Relaxed structures: TaNbMo4P6

One point defect at a time was put into TaNbMo4P6: Mo-on-Nb antisite; Mo vacancy (site 1 of 2); Mo-on-Ta antisite. The perfect cell has 48 atoms. Its lattice was held, and the atoms relaxed.

A neutral Mo-on-Nb antisite in TaNbMo4P6 (P-6m2), 48-atom cell, relaxed in r2SCAN:
{"group": "P-6m2", "cell": {"a": 6.519, "c": 19.404}, "sites": [["Mo", "1a", 0, 0, 0], ["Mo", "2g", 0, 0, 0.1681], ["Mo", "2g", 0, 0, 0.3311], ["Mo", "6n", 0.5, 0.0001, 0.331], ["Mo", "6n", 0.5005, 0.0011, 0.1681], ["Nb", "3j", 0.5006, 0.0012, 0], ["P", "2h", "1/3", "2/3", 0.0869], ["P", "2h", "1/3", "2/3", 0.2494], ["P", "2h", "1/3", "2/3", 0.4134], ["P", "6n", 0.33, 0.165, 0.0854], ["P", "6n", 0.3332, 0.1666, 0.2495], ["P", "6n", 0.3335, 0.1667, 0.4134], ["Ta", "1b", 0, 0, 0.5], ["Ta", "3k", 0, 0.5, 0.5]]}

A neutral Mo-on-Nb antisite in TaNbMo4P6 (P-6m2), 48-atom cell, relaxed in PBEsol:
{"group": "P-6m2", "cell": {"a": 6.454, "c": 19.374}, "sites": [["Mo", "1a", 0, 0, 0], ["Mo", "2g", 0, 0, 0.168], ["Mo", "2g", 0, 0, 0.3309], ["Mo", "6n", 0.5, 0, 0.3309], ["Mo", "6n", 0.5005, 0.001, 0.1679], ["Nb", "3j", 0.5004, 0.0007, 0], ["P", "2h", "1/3", "2/3", 0.0866], ["P", "2h", "1/3", "2/3", 0.2492], ["P", "2h", "1/3", "2/3", 0.4132], ["P", "6n", 0.3303, 0.1651, 0.0853], ["P", "6n", 0.3333, 0.1667, 0.2493], ["P", "6n", 0.3335, 0.1667, 0.4132], ["Ta", "1b", 0, 0, 0.5], ["Ta", "3k", 0.0001, 0.5, 0.5]]}

A neutral Mo vacancy (site 1 of 2) in TaNbMo4P6 (P-6m2), 48-atom cell, relaxed in r2SCAN:
{"group": "P3m1", "cell": {"a": 6.519, "c": 19.404}, "sites": [["Mo", "1a", 0, 0, 0.1684], ["Mo", "1a", 0, 0, 0.3316], ["Mo", "1a", 0, 0, 0.6704], ["Mo", "3d", 0.0011, 0.5006, 0.8304], ["Mo", "3d", 0.5004, 0.0007, 0.1686], ["Mo", "3d", 0.501, 0.002, 0.3314], ["Mo", "3d", 0.5018, 0.0036, 0.6691], ["Nb", "1a", 0, 0, 0.9966], ["Nb", "3d", 0.5028, 0.0055, 0.9985], ["P", "1b", "1/3", "2/3", 0.0873], ["P", "1b", "1/3", "2/3", 0.2504], ["P", "1b", "1/3", "2/3", 0.4132], ["P", "1b", "1/3", "2/3", 0.5876], ["P", "1b", "1/3", "2/3", 0.7518], ["P", "1b", "1/3", "2/3", 0.9097], ["P", "3d", 0.3226, 0.1613, 0.7521], ["P", "3d", 0.3253, 0.1626, 0.9119], ["P", "3d", 0.3328, 0.1664, 0.4141], ["P", "3d", 0.3329, 0.1664, 0.2499], ["P", "3d", 0.3331, 0.1666, 0.0864], ["P", "3d", 0.3351, 0.1675, 0.5874], ["Ta", "1a", 0, 0, 0.5016], ["Ta", "3d", 0.5003, 0.0006, 0.5002]]}

A neutral Mo vacancy (site 1 of 2) in TaNbMo4P6 (P-6m2), 48-atom cell, relaxed in PBEsol:
{"group": "P3m1", "cell": {"a": 6.454, "c": 19.374}, "sites": [["Mo", "1a", 0, 0, 0.1682], ["Mo", "1a", 0, 0, 0.3315], ["Mo", "1a", 0, 0, 0.6701], ["Mo", "3d", 0.0011, 0.5005, 0.8308], ["Mo", "3d", 0.5003, 0.0006, 0.1683], ["Mo", "3d", 0.5009, 0.0018, 0.3313], ["Mo", "3d", 0.502, 0.004, 0.6696], ["Nb", "1a", 0, 0, 0.9972], ["Nb", "3d", 0.5025, 0.0051, 0.9984], ["P", "1b", "1/3", "2/3", 0.0866], ["P", "1b", "1/3", "2/3", 0.2502], ["P", "1b", "1/3", "2/3", 0.4131], ["P", "1b", "1/3", "2/3", 0.5881], ["P", "1b", "1/3", "2/3", 0.7516], ["P", "1b", "1/3", "2/3", 0.9104], ["P", "3d", 0.3199, 0.16, 0.7528], ["P", "3d", 0.3225, 0.1612, 0.9114], ["P", "3d", 0.3328, 0.1664, 0.4139], ["P", "3d", 0.333, 0.1665, 0.2497], ["P", "3d", 0.3332, 0.1666, 0.0861], ["P", "3d", 0.3352, 0.1676, 0.5876], ["Ta", "1a", 0, 0, 0.5015], ["Ta", "3d", 0.5002, 0.0003, 0.5003]]}

A neutral Mo-on-Ta antisite in TaNbMo4P6 (P-6m2), 48-atom cell, relaxed in r2SCAN:
{"group": "P-6m2", "cell": {"a": 6.519, "c": 19.404}, "sites": [["Mo", "1b", 0, 0, 0.5], ["Mo", "2g", 0, 0, 0.1694], ["Mo", "2g", 0, 0, 0.3323], ["Mo", "6n", 0.5001, 0.0002, 0.1694], ["Mo", "6n", 0.5006, 0.0013, 0.3323], ["Nb", "1a", 0, 0, 0], ["Nb", "3j", 0.0001, 0.5, 0], ["P", "2h", "1/3", "2/3", 0.0872], ["P", "2h", "1/3", "2/3", 0.2508], ["P", "2h", "1/3", "2/3", 0.4139], ["P", "6n", 0.3301, 0.165, 0.4148], ["P", "6n", 0.3333, 0.1666, 0.2508], ["P", "6n", 0.3335, 0.1668, 0.0872], ["Ta", "3k", 0.5011, 0.0022, 0.5]]}

A neutral Mo-on-Ta antisite in TaNbMo4P6 (P-6m2), 48-atom cell, relaxed in PBEsol:
{"group": "P-6m2", "cell": {"a": 6.454, "c": 19.374}, "sites": [["Mo", "1b", 0, 0, 0.5], ["Mo", "2g", 0, 0, 0.1693], ["Mo", "2g", 0, 0, 0.3322], ["Mo", "6n", 0.5001, 0.0001, 0.1693], ["Mo", "6n", 0.5006, 0.0012, 0.3323], ["Nb", "1a", 0, 0, 0], ["Nb", "3j", 0.0001, 0.5, 0], ["P", "2h", "1/3", "2/3", 0.087], ["P", "2h", "1/3", "2/3", 0.2507], ["P", "2h", "1/3", "2/3", 0.4137], ["P", "6n", 0.3301, 0.165, 0.4147], ["P", "6n", 0.3333, 0.1667, 0.2507], ["P", "6n", 0.3335, 0.1667, 0.087], ["Ta", "3k", 0.5008, 0.0016, 0.5]]}
